Relaxed structures: CoV2RuO6

Biaxial strain was applied to CoV2RuO6 in the (0001) plane. Positive strain is tensile. The atoms and the rest of the lattice relaxed, so that the only stress is the imposed one.

CoV2RuO6 (R3), -1% biaxial strain in the (0001) plane, spin-polarized, relaxed in r2SCAN (VASP) (doubtful):
{"group": "R3", "cell": {"a": 4.881, "c": 14.338}, "sites": [["Co", "3a", 0, 0, 0.8508], ["O", "9b", 0.0052, 0.6489, 0.9154], ["O", "9b", 0.0075, 0.3595, 0.4166], ["Ru", "3a", 0, 0, 0.3421], ["V", "3a", 0, 0, 0.1547], ["V", "3a", 0, 0, 0.6565]]}

CoV2RuO6 (R3), -1% biaxial strain in the (0001) plane, spin-polarized, relaxed in PBEsol (Quantum ESPRESSO) (doubtful):
{"group": "R3", "cell": {"a": 4.755, "c": 14.302}, "sites": [["Co", "3a", 0, 0, 0.1571], ["O", "9b", 0.0019, 0.6621, 0.0852], ["O", "9b", 0.0252, 0.3416, 0.9147], ["Ru", "3a", 0, 0, 0.659], ["V", "3a", 0, 0, 0.3439], ["V", "3a", 0, 0, 0.8401]]}

CoV2RuO6 (R3), +1% biaxial strain in the (0001) plane, spin-polarized, relaxed in r2SCAN (VASP) (doubtful):
{"group": "R3", "cell": {"a": 4.979, "c": 13.788}, "sites": [["Co", "3a", 0, 0, 0.848], ["O", "9b", 0.0029, 0.6517, 0.9158], ["O", "9b", 0.0104, 0.3614, 0.4171], ["Ru", "3a", 0, 0, 0.344], ["V", "3a", 0, 0, 0.1555], ["V", "3a", 0, 0, 0.6538]]}

CoV2RuO6 (R3), +1% biaxial strain in the (0001) plane, spin-polarized, relaxed in PBEsol (Quantum ESPRESSO):
{"group": "R3", "cell": {"a": 4.851, "c": 13.912}, "sites": [["Co", "3a", 0, 0, 0.1563], ["O", "9b", 0.0012, 0.6623, 0.0853], ["O", "9b", 0.0279, 0.344, 0.9146], ["Ru", "3a", 0, 0, 0.6584], ["V", "3a", 0, 0, 0.3451], ["V", "3a", 0, 0, 0.8406]]}

CoV2RuO6 (R3), +2% biaxial strain in the (0001) plane, spin-polarized, relaxed in r2SCAN (VASP) (doubtful: the run may have ended in a false, metastable or unconverged electronic or spin state):
{"group": "R3", "cell": {"a": 5.029, "c": 13.458}, "sites": [["Co", "3a", 0, 0, 0.8459], ["O", "9b", 0.0028, 0.6743, 0.2483], ["O", "9b", 0.0134, 0.3126, 0.7524], ["Ru", "3a", 0, 0, 0.344], ["V", "3a", 0, 0, 0.1563], ["V", "3a", 0, 0, 0.6516]]}

CoV2RuO6 (R3), +2% biaxial strain in the (0001) plane, spin-polarized, relaxed in PBEsol (Quantum ESPRESSO):
{"group": "R3", "cell": {"a": 4.899, "c": 13.727}, "sites": [["Co", "3a", 0, 0, 0.8441], ["O", "9b", 0.0055, 0.6715, 0.2481], ["O", "9b", 0.0117, 0.3623, 0.4188], ["Ru", "3a", 0, 0, 0.342], ["V", "3a", 0, 0, 0.159], ["V", "3a", 0, 0, 0.6543]]}

CoV2RuO6 (R3), +2% biaxial strain in the (0001) plane, other dimensions held, spin-polarized, relaxed in r2SCAN (VASP) (doubtful):
{"group": "R3", "cell": {"a": 5.029, "c": 14.166}, "sites": [["Co", "3a", 0, 0, 0.8555], ["O", "9b", 0.0083, 0.3607, 0.4159], ["O", "9b", 0.0106, 0.6467, 0.9155], ["Ru", "3a", 0, 0, 0.3431], ["V", "3a", 0, 0, 0.1516], ["V", "3a", 0, 0, 0.6557]]}

CoV2RuO6 (R3), +2% biaxial strain in the (0001) plane, other dimensions held, spin-polarized, relaxed in PBEsol (Quantum ESPRESSO) (doubtful):
{"group": "R3", "cell": {"a": 4.899, "c": 14.102}, "sites": [["Co", "3a", 0, 0, 0.844], ["O", "9b", 0.0004, 0.6592, 0.915], ["O", "9b", 0.0107, 0.3617, 0.4186], ["Ru", "3a", 0, 0, 0.3416], ["V", "3a", 0, 0, 0.1587], ["V", "3a", 0, 0, 0.6547]]}
